Relaxed structures: BiVO4

Films of BiVO4 with (100) faces were cut to different thicknesses. Each has the bulk's composition, and bare surfaces. Indices refer to the conventional cell of the ordered crystal (C2). The in-plane lattice was held at the bulk's, and all atoms relaxed.

BiVO4 (C2), relaxed in r2SCAN:
{"group": "C2", "cell": {"a": 7.733, "b": 5.484, "c": 5.263, "beta": 123.84}, "sites": [["Bi", "2a", 0, 0.9784, 0], ["O", "4c", 0.1212, 0.2406, 0.8354], ["O", "4c", 0.193, 0.5887, 0.5433], ["V", "2b", 0, 0.4112, 0.5]]}

The (100) surface of BiVO4 (C2), 6.3 Å film, relaxed in r2SCAN:
12
Lattice="5.2606 0 0 0 5.4853 0 0 0 18.602" pbc="T T F"
O 4.098 0.55 6.423
O 0.745 4.06 6.852
V 4.693 5.016 7.508
Bi 1.88 2.62 7.862
O 3.473 3.97 8.202
O 0.031 0.503 8.868
O 1.119 3.246 9.734
O 2.937 1.227 10.4
Bi 4.53 5.362 10.74
V 1.717 2.274 11.094
O 0.405 1.317 11.75
O 2.312 3.293 12.179

The (100) surface of BiVO4 (C2), 6.3 Å film, relaxed in PBEsol:
12
Lattice="5.2461 0 0 0 5.4426 0 0 0 18.602" pbc="T T F"
O 4.064 0.447 6.298
O 0.693 3.922 6.874
V 4.674 4.974 7.461
Bi 1.874 2.599 8.016
O 3.446 4.044 8.305
O 0.077 0.603 8.74
O 1.069 3.325 9.862
O 2.946 1.322 10.297
Bi 4.518 5.321 10.586
V 1.718 2.253 11.141
O 0.453 1.201 11.728
O 2.328 3.168 12.304

The (100) surface of BiVO4 (C2), 9.5 Å film, relaxed in r2SCAN:
18
Lattice="5.2606 0 0 0 5.4853 0 0 0 21.7591" pbc="T T F"
O 4.106 0.842 6.656
O 0.681 4.188 6.805
V 4.673 5.128 7.593
Bi 1.878 2.707 7.67
O 3.395 4.05 8.193
O 0.071 0.35 9.008
O 1.039 3.071 9.638
O 2.871 1.137 10.116
V 1.643 2.046 10.88
Bi 4.273 5.165 10.88
O 0.415 1.137 11.643
O 2.247 3.071 12.121
O 3.215 0.35 12.752
O 5.152 4.05 13.566
Bi 1.408 2.707 14.089
V 3.874 5.128 14.166
O 2.605 4.188 14.954
O 4.441 0.842 15.103

The (100) surface of BiVO4 (C2), 9.5 Å film, relaxed in PBEsol:
18
Lattice="5.2461 0 0 0 5.4426 0 0 0 21.7591" pbc="T T F"
O 4.05 0.824 6.697
O 0.679 4.147 6.825
V 4.665 5.082 7.632
Bi 1.882 2.67 7.723
O 3.41 4.008 8.279
O 0.101 0.374 9.026
O 0.994 3.069 9.666
O 2.852 1.134 10.079
V 1.638 2.033 10.88
Bi 4.262 5.12 10.88
O 0.425 1.134 11.68
O 2.283 3.069 12.094
O 3.176 0.374 12.733
O 5.114 4.008 13.48
Bi 1.395 2.67 14.036
V 3.859 5.082 14.127
O 2.598 4.147 14.934
O 4.474 0.824 15.062

The (100) surface of BiVO4 (C2), 9.5 Å film, relaxed in HSE06:
18
Lattice="5.3277 0 0 0 5.7242 0 0 0 21.7591" pbc="T T F"
O 4.156 0.71 6.534
O 0.646 4.342 6.818
V 4.689 5.313 7.538
Bi 1.893 2.923 7.628
O 3.398 4.252 8.117
O 5.283 0.358 8.936
O 1.107 3.177 9.615
O 2.901 1.244 10.2
V 1.664 2.177 10.88
Bi 4.328 5.529 10.88
O 0.427 1.244 11.559
O 2.221 3.177 12.144
O 3.372 0.358 12.823
O 5.257 4.252 13.642
Bi 1.435 2.923 14.131
V 3.967 5.313 14.221
O 2.682 4.342 14.941
O 4.5 0.71 15.225

The (100) surface of BiVO4 (C2), 12.6 Å film, relaxed in r2SCAN:
24
Lattice="5.2606 0 0 0 5.4853 0 0 0 24.9162" pbc="T T F"
O 4.093 0.773 6.488
O 0.716 4.196 6.784
V 4.684 5.149 7.5
Bi 1.883 2.737 7.73
O 3.442 4.081 8.174
O 0.051 0.494 8.888
O 1.072 3.225 9.667
O 2.84 1.188 10.09
Bi 4.327 5.248 10.717
V 1.641 2.124 10.898
O 0.358 1.211 11.629
O 2.277 3.014 12.142
O 3.146 0.271 12.774
O 5.064 3.954 13.287
V 3.782 4.866 14.018
Bi 1.096 2.505 14.199
O 2.582 3.93 14.826
O 4.351 0.482 15.249
O 0.111 3.236 16.028
O 1.981 1.338 16.742
Bi 3.54 5.48 17.186
V 0.738 2.406 17.417
O 4.706 1.453 18.133
O 1.33 3.515 18.428

The (100) surface of BiVO4 (C2), 12.6 Å film, relaxed in PBEsol:
24
Lattice="5.2461 0 0 0 5.4426 0 0 0 24.9162" pbc="T T F"
O 4.042 0.638 6.433
O 0.696 4.051 6.848
V 4.678 5.069 7.513
Bi 1.893 2.668 7.902
O 3.451 4.074 8.322
O 0.098 0.576 8.825
O 1.054 3.269 9.815
O 2.873 1.285 10.07
Bi 4.35 5.231 10.649
V 1.681 2.137 10.997
O 0.413 1.182 11.672
O 2.313 2.998 12.266
O 3.095 0.277 12.65
O 4.995 3.903 13.244
V 3.726 4.859 13.919
Bi 1.058 2.51 14.267
O 2.535 4.007 14.846
O 4.353 0.547 15.101
O 0.064 3.297 16.092
O 1.956 1.353 16.594
Bi 3.515 5.389 17.014
V 0.729 2.348 17.403
O 4.712 1.329 18.068
O 1.366 3.359 18.484

The (100) surface of BiVO4 (C2), 12.6 Å film, relaxed in HSE06:
24
Lattice="5.3277 0 0 0 5.7242 0 0 0 24.9162" pbc="T T F"
O 4.147 0.647 6.359
O 0.687 4.368 6.752
V 4.7 5.323 7.418
Bi 1.893 2.941 7.623
O 3.447 4.257 8.04
O 5.257 0.469 8.804
O 1.122 3.305 9.567
O 2.835 1.245 10.133
Bi 4.365 5.616 10.691
V 1.634 2.24 10.838
O 0.323 1.349 11.519
O 2.231 3.133 12.07
O 3.261 0.271 12.847
O 5.169 4.211 13.397
V 3.858 5.103 14.079
Bi 1.127 2.754 14.225
O 2.657 4.107 14.784
O 4.369 0.442 15.349
O 0.234 3.331 16.113
O 2.045 1.395 16.876
Bi 3.599 0.079 17.294
V 0.792 2.461 17.498
O 4.805 1.506 18.164
O 1.345 3.509 18.557
